Relaxed structures: Sc6SbAs3S2

One point defect at a time was put into Sc6SbAs3S2: As-on-Sc antisite (next to 3 As and 3 S); As vacancy (site 1 of 2); N interstitial. The perfect cell has 36 atoms. Its lattice was held, and the atoms relaxed.

A neutral As-on-Sc antisite (next to 3 As and 3 S) in Sc6SbAs3S2 (P-1), 36-atom cell, relaxed in r2SCAN:
36
Lattice="-1.762 -3.8612 7.5568 8.4065 -5.7906 -0.0003 8.4064 5.7905 -0.0017" pbc="T T T"
Sc 11.184 -1.922 0.649
Sc 11.185 1.962 0.709
Sc 2.751 -0.062 0.784
As 5.365 -3.874 1.273
As 13.761 -1.924 1.264
As 5.343 0.009 1.265
Sc 8.022 -3.825 1.977
Sc 7.969 0.007 2.003
Sc 7.997 3.821 1.964
S 10.702 -3.76 2.473
S 2.293 -2.016 2.504
S 10.656 0.001 2.514
Sc 4.862 -1.923 3.136
Sc 13.19 0.005 3.142
Sc 4.845 1.92 3.135
As 7.472 -5.799 3.676
As 7.545 -1.926 3.758
As 7.539 1.936 3.766
Sc 1.817 -3.899 4.378
Sc 10.221 -1.892 4.369
As 9.645 -5.807 4.91
S 4.399 -3.861 4.998
S 12.809 -1.928 4.991
S 4.497 0.001 5.002
Sc 7.075 -7.714 5.53
Sc 7.071 -3.865 5.498
Sc 7.095 0 5.531
As 9.749 -3.774 6.268
As 1.331 -2.031 6.302
As 9.728 0.007 6.286
Sc 3.879 -5.799 6.903
Sc 12.342 -3.87 6.874
Sc 3.925 -1.913 6.884
Sb 6.652 -5.768 7.527
Sb 6.676 -1.956 7.524
Sb -1.728 -3.857 7.552

A neutral As-on-Sc antisite (next to 3 As and 3 S) in Sc6SbAs3S2 (P-1), 36-atom cell, relaxed in PBEsol:
36
Lattice="-1.7255 -3.8122 7.4693 8.2905 -5.7172 0.0132 8.2913 5.7183 0.0128" pbc="T T T"
Sc 11.041 -1.881 0.706
Sc 2.728 -0.064 0.8
Sc 11.036 1.931 0.76
As 5.313 -3.829 1.265
As 13.598 -1.895 1.271
As 5.296 0.009 1.255
Sc 7.938 -3.768 1.973
Sc 7.898 0.006 1.999
Sc 7.917 3.767 1.962
S 10.548 -3.746 2.494
S 2.252 -1.96 2.517
S 10.513 0.002 2.5
Sc 4.795 -1.911 3.113
Sc 13.004 0.008 3.145
Sc 4.782 1.907 3.111
As 7.419 -5.726 3.662
As 7.443 -1.896 3.726
As 7.438 1.907 3.735
Sc 1.809 -3.865 4.314
Sc 10.096 -1.852 4.325
As 9.653 -5.73 4.812
S 4.388 0 4.946
S 4.338 -3.811 4.958
S 12.634 -1.903 4.962
Sc 6.936 -3.809 5.424
Sc 6.94 -7.626 5.458
Sc 6.979 0.001 5.472
As 9.582 -3.739 6.209
As 1.28 -1.982 6.229
As 9.573 0.006 6.247
Sc 3.825 -5.727 6.806
Sc 12.174 -3.814 6.802
Sc 3.874 -1.894 6.797
Sb 6.581 -5.694 7.441
Sb 6.601 -1.933 7.447
Sb -1.69 -3.807 7.465

A neutral As vacancy (site 1 of 2) in Sc6SbAs3S2 (P-1), 36-atom cell, relaxed in r2SCAN:
{"group": "P-1", "cell": {"a": 8.667, "b": 10.208, "c": 10.208, "alpha": 110.88, "beta": 94.89, "gamma": 114.85}, "sites": [["As", "2i", 0.1692, 0.2247, 0.5547], ["As", "2i", 0.1718, 0.8916, 0.2196], ["As", "2i", 0.1718, 0.5624, 0.8895], ["As", "2i", 0.4994, 0.6675, 0.6675], ["S", "2i", 0.3375, 0.6144, 0.2769], ["S", "2i", 0.3382, 0.9496, 0.6114], ["S", "2i", 0.3388, 0.2811, 0.9426], ["Sb", "1g", 0, 0.5, 0.5], ["Sb", "2i", 0.0007, 0.8355, 0.8355], ["Sc", "2i", 0.0848, 0.3686, 0.0203], ["Sc", "2i", 0.0856, 0.7031, 0.3551], ["Sc", "2i", 0.087, 0.0359, 0.6886], ["Sc", "2i", 0.2656, 0.7581, 0.7516], ["Sc", "2i", 0.2669, 0.4238, 0.4198], ["Sc", "2i", 0.2687, 0.0929, 0.0874], ["Sc", "2i", 0.4138, 0.4723, 0.8071], ["Sc", "2i", 0.4146, 0.797, 0.1466], ["Sc", "2i", 0.4149, 0.1357, 0.4714]]}

A neutral As vacancy (site 1 of 2) in Sc6SbAs3S2 (P-1), 36-atom cell, relaxed in PBEsol:
{"group": "P-1", "cell": {"a": 8.562, "b": 10.071, "c": 10.072, "alpha": 110.82, "beta": 114.68, "gamma": 95.05}, "sites": [["As", "2i", 0.1689, 0.053, 0.7259], ["As", "2i", 0.1709, 0.388, 0.0635], ["As", "2i", 0.171, 0.7181, 0.3927], ["As", "2i", 0.4987, 0.1674, 0.1675], ["S", "2i", 0.3369, 0.7768, 0.1142], ["S", "2i", 0.3374, 0.1111, 0.4493], ["S", "2i", 0.3384, 0.4424, 0.7809], ["Sb", "1a", 0, 0, 0], ["Sb", "2i", 0.0018, 0.664, 0.6641], ["Sc", "2i", 0.0883, 0.5208, 0.8705], ["Sc", "2i", 0.0887, 0.8555, 0.205], ["Sc", "2i", 0.0908, 0.1889, 0.5381], ["Sc", "2i", 0.2666, 0.2518, 0.2617], ["Sc", "2i", 0.2684, 0.9184, 0.9259], ["Sc", "2i", 0.2731, 0.5849, 0.5941], ["Sc", "2i", 0.4153, 0.3083, 0.9724], ["Sc", "2i", 0.4156, 0.6472, 0.2973], ["Sc", "2i", 0.4167, 0.9722, 0.6356]]}

A neutral N interstitial in Sc6SbAs3S2 (P-1), 36-atom cell, relaxed in r2SCAN:
37
Lattice="-1.762 -3.8612 7.5568 8.4065 -5.7906 -0.0003 8.4064 5.7905 -0.0017" pbc="T T T"
Sb 8.384 -1.887 0.005
Sc 2.86 0.077 0.486
Sc 11.134 1.914 0.668
Sc 11.15 -1.777 0.787
As 5.314 -3.844 1.267
As 13.741 -1.915 1.26
As 5.369 -0.031 1.352
Sc 7.946 -3.824 1.993
Sc 7.968 0.029 2.033
Sc 7.973 3.876 2.002
S 10.661 -3.801 2.495
S 2.24 -1.93 2.592
S 10.643 0.056 2.612
Sc 13.269 0.012 3.113
Sc 4.836 1.95 3.122
Sc 4.839 -1.948 3.154
As 7.515 -5.761 3.742
As 7.508 -1.914 3.779
As 7.518 1.961 3.796
Sc 10.208 -5.636 4.297
Sc 10.183 -1.944 4.41
Sc 1.781 -3.829 4.565
S 4.47 -3.91 4.945
S 12.744 -1.921 4.984
S 4.363 0.013 5.001
Sc 6.891 -7.679 5.49
Sc 7.091 -3.851 5.535
Sc 7.068 0.009 5.552
As 1.038 -1.494 6.248
As 9.712 -3.835 6.283
As 9.677 -0.116 6.291
N 2.085 -3.065 6.412
Sc 3.864 -5.809 6.899
Sc 12.284 -3.841 6.899
Sc 3.739 -1.947 6.888
Sb 6.668 -9.618 7.549
Sb 6.583 -1.924 7.545

A neutral N interstitial in Sc6SbAs3S2 (P-1), 36-atom cell, relaxed in PBEsol:
37
Lattice="-1.7255 -3.8122 7.4693 8.2905 -5.7172 0.0132 8.2913 5.7183 0.0128" pbc="T T T"
Sb 8.274 -1.869 0.014
Sc 2.816 0.066 0.562
Sc 10.992 1.892 0.701
Sc 11.018 -1.752 0.819
As 5.267 -3.789 1.259
As 13.582 -1.889 1.259
As 5.335 -0.026 1.338
Sc 7.87 -3.775 1.997
Sc 7.903 0.026 2.034
Sc 7.892 3.83 1.995
S 10.516 -3.753 2.477
S 2.215 -1.898 2.547
S 10.503 0.064 2.606
Sc 4.768 -1.913 3.135
Sc 13.083 0.01 3.11
Sc 4.761 1.929 3.102
As 7.425 -5.69 3.712
As 7.41 -1.888 3.75
As 7.419 1.938 3.757
Sc 10.098 -5.57 4.259
Sc 10.055 -1.919 4.364
Sc 1.761 -3.763 4.505
S 4.41 -3.847 4.903
S 12.564 -1.89 4.949
S 4.32 0.02 4.956
Sc 6.773 -7.583 5.418
Sc 6.982 -3.805 5.474
Sc 6.952 0.015 5.489
As 9.568 -3.794 6.232
As 1.014 -1.491 6.189
As 9.525 -0.117 6.24
N 2.049 -3.08 6.377
Sc 3.806 -5.725 6.8
Sc 12.12 -3.785 6.816
Sc 3.686 -1.92 6.788
Sb 6.588 -9.488 7.469
Sb 6.501 -1.9 7.467
